Relaxed structures: CdTe

The amount of Ni in CdTe was varied, by putting it in place of one Cd atom in cells of 24 and 12 atoms. In each cell the atoms and the lattice relaxed.

CdTe (P3121), relaxed in HISS:
{"group": "P3_121", "cell": {"a": 4.539, "c": 10.403}, "sites": [["Cd", "3a", 0, 0.5002, "2/3"], ["Te", "3b", 0, 0.5001, "1/6"]]}

Ni substituting for Cd in CdTe (P3121), 8.33% Ni, spin-polarized, relaxed in PBEsol:
24
Lattice="9.0134 0 0 -4.5067 7.7416 0.0024 0 0.0031 10.0763" pbc="T T T"
Cd 1.133 1.976 0.032
Cd -1.118 5.784 0.035
Cd 5.528 1.851 0.068
Cd 3.495 5.907 0.066
Te 7.843 1.996 1.678
Te 1.179 5.739 1.683
Te 3.286 1.729 1.836
Te -3.283 5.999 1.833
Cd 4.494 3.871 3.233
Ni 2.234 0.001 3.359
Cd 6.756 0.001 3.359
Cd -0.013 3.873 3.487
Te 1.224 1.744 4.887
Te -1.22 6.015 4.884
Te 5.686 2.005 5.037
Te 3.336 5.748 5.042
Cd -1.012 1.837 6.654
Cd 3.389 1.96 6.684
Cd 5.64 5.767 6.688
Cd 1.021 5.893 6.652
Te -0.006 3.874 8.326
Te 2.25 0.003 8.397
Te 6.754 0.003 8.397
Te 4.5 3.873 8.471

Ni substituting for Cd in CdTe (P3121), 8.33% Ni, spin-polarized, relaxed in r2SCAN (doubtful):
24
Lattice="9.0884 0 0 -4.5442 7.7942 0.0439 0 0.0571 10.3795" pbc="T T T"
Cd 1.174 1.984 0.04
Cd 5.623 1.883 0.074
Cd -1.073 5.868 0.057
Cd 3.518 5.913 0.062
Te -1.147 1.992 1.737
Te 1.212 5.791 1.762
Te 3.347 1.731 1.892
Te -3.319 5.93 1.85
Cd 4.459 3.888 3.405
Ni 1.995 0.019 3.46
Cd 6.782 0.019 3.46
Cd -0.085 3.945 3.559
Te 1.226 1.902 5.113
Te -1.197 6.101 5.072
Te 5.756 2.041 5.202
Te 3.397 5.84 5.226
Cd -1.026 1.919 6.901
Cd 3.471 1.964 6.907
Cd -3.371 5.848 6.924
Cd 1.079 5.949 6.889
Te 2.263 0.048 8.65
Te 6.813 0.048 8.65
Te 0 3.962 8.617
Te 4.544 3.928 8.726

Ni substituting for Cd in CdTe (P3121), 8.33% Ni, spin-polarized, relaxed in HISS (doubtful):
24
Lattice="9.0572 0 0 -4.5286 7.7876 0.0362 0 0.047 10.3295" pbc="T T T"
Cd 1.168 1.98 0.026
Cd -1.073 5.866 0.037
Cd 3.479 5.878 0.045
Cd 5.615 1.884 0.064
Te -1.132 1.968 1.731
Te 1.19 5.808 1.745
Te -3.319 5.892 1.808
Te 3.342 1.776 1.856
Ni 1.989 0.016 3.443
Cd 6.752 0.016 3.443
Cd 4.462 3.884 3.415
Cd -0.066 3.934 3.507
Te 1.21 1.927 5.115
Te -1.186 6.043 5.066
Te 5.719 2.011 5.178
Te 3.397 5.851 5.192
Cd -1.049 1.941 6.877
Cd 3.456 1.953 6.886
Cd -3.361 5.839 6.896
Cd 1.086 5.935 6.859
Te 2.256 0.039 8.608
Te 6.799 0.039 8.608
Te 0.012 3.952 8.583
Te 4.54 3.914 8.669

Ni substituting for Cd in CdTe (P3121), 8.33% Ni, spin-polarized, relaxed in HSE06 (doubtful):
24
Lattice="9.104 0 0 -4.552 7.8223 0.0424 0 0.0551 10.3527" pbc="T T T"
Cd 1.177 1.99 0.032
Cd -1.073 5.895 0.045
Cd 5.642 1.891 0.069
Cd 3.505 5.91 0.052
Te -1.138 1.982 1.736
Te 1.202 5.83 1.755
Te -3.332 5.926 1.823
Te 3.356 1.768 1.873
Cd 4.478 3.903 3.418
Ni 1.984 0.018 3.451
Cd 6.788 0.018 3.451
Cd -0.074 3.956 3.526
Te 1.22 1.933 5.122
Te -1.196 6.091 5.071
Te 5.754 2.029 5.189
Te 3.414 5.877 5.208
Cd -1.047 1.949 6.892
Cd 3.479 1.964 6.899
Cd -3.375 5.869 6.913
Cd 1.09 5.968 6.875
Te 2.265 0.046 8.627
Te 6.831 0.046 8.627
Te 0.009 3.977 8.604
Te 4.561 3.937 8.693

Ni substituting for Cd in CdTe (P3121), 16.7% Ni, spin-polarized, relaxed in PBEsol:
12
Lattice="4.5864 0 0 -2.2932 3.7306 0.0014 0 0.0066 19.9241" pbc="T T T"
Cd 1.149 1.862 0.375
Te -1.145 1.864 2.053
Ni 2.29 0.001 3.321
Te 1.148 1.869 4.59
Cd -1.144 1.871 6.268
Te 2.288 0.011 8.06
Cd 1.154 1.887 9.833
Te -1.143 1.863 11.516
Cd 2.278 0.004 13.283
Te 1.15 1.876 15.051
Cd 3.447 1.853 16.734
Te -0.005 3.729 18.506

Ni substituting for Cd in CdTe (P3121), 16.7% Ni, spin-polarized, relaxed in r2SCAN (doubtful):
12
Lattice="4.5315 0 0 -2.2657 3.8344 -0.0538 0 -0.2878 20.6071" pbc="T T T"
Cd 1.074 2.078 0.22
Te -1.17 2.085 1.984
Ni 2.661 -0.048 3.435
Te 1.095 1.653 4.832
Cd 3.339 1.66 6.595
Te -0.015 3.568 8.36
Cd 1.089 1.651 10.171
Te 3.362 1.71 11.927
Cd 2.257 -0.192 13.738
Te 1.096 1.741 15.496
Cd -1.177 1.799 17.251
Te 2.25 -0.118 19.063
